Relaxed structures: LaY2Si6

In LaY2Si6, every La atom was replaced by Ba, Tb or Dy. Each began in the structure of LaY2Si6, and the atoms and the lattice relaxed within its symmetry.

LaY2Si6 (R-3m), relaxed in PBEsol (our DFT code):
{"group": "R-3m", "cell": {"a": 7.075, "c": 12.102}, "sites": [["La", "3a", 0, 0, 0], ["Si", "18g", 0, 0.3315, 0.5], ["Y", "6c", 0, 0, 0.332]]}

LaY2Si6 (R-3m), relaxed in LDA (Quantum ESPRESSO):
{"group": "R-3m", "cell": {"a": 7.022, "c": 12.008}, "sites": [["La", "3a", 0, 0, 0], ["Si", "18g", 0, 0.3314, 0.5], ["Y", "6c", 0, 0, 0.3319]]}

LaY2Si6 (R-3m), relaxed in r2SCAN (VASP):
{"group": "R-3m", "cell": {"a": 7.085, "c": 12.423}, "sites": [["La", "3a", 0, 0, 0], ["Si", "18g", 0, 0.3315, 0.5], ["Y", "6c", 0, 0, 0.3319]]}

LaY2Si6 (R-3m), relaxed in r2SCAN-L (VASP):
{"group": "R-3m", "cell": {"a": 7.08, "c": 12.369}, "sites": [["La", "3a", 0, 0, 0], ["Si", "18g", 0, 0.3313, 0.5], ["Y", "6c", 0, 0, 0.3318]]}

BaY2Si6 (R-3m), relaxed in LDA (Quantum ESPRESSO):
{"group": "R-3m", "cell": {"a": 7.071, "c": 12.384}, "sites": [["Ba", "3a", 0, 0, 0], ["Si", "18g", 0, 0.3292, 0.5], ["Y", "6c", 0, 0, 0.3321]]}

BaY2Si6 (R-3m), relaxed in r2SCAN (VASP):
{"group": "R-3m", "cell": {"a": 7.143, "c": 12.847}, "sites": [["Ba", "3a", 0, 0, 0], ["Si", "18g", 0, 0.3288, 0.5], ["Y", "6c", 0, 0, 0.3328]]}

BaY2Si6 (R-3m), relaxed in r2SCAN-L (VASP):
{"group": "R-3m", "cell": {"a": 7.141, "c": 12.787}, "sites": [["Ba", "3a", 0, 0, 0], ["Si", "18g", 0, 0.3284, 0.5], ["Y", "6c", 0, 0, 0.3327]]}
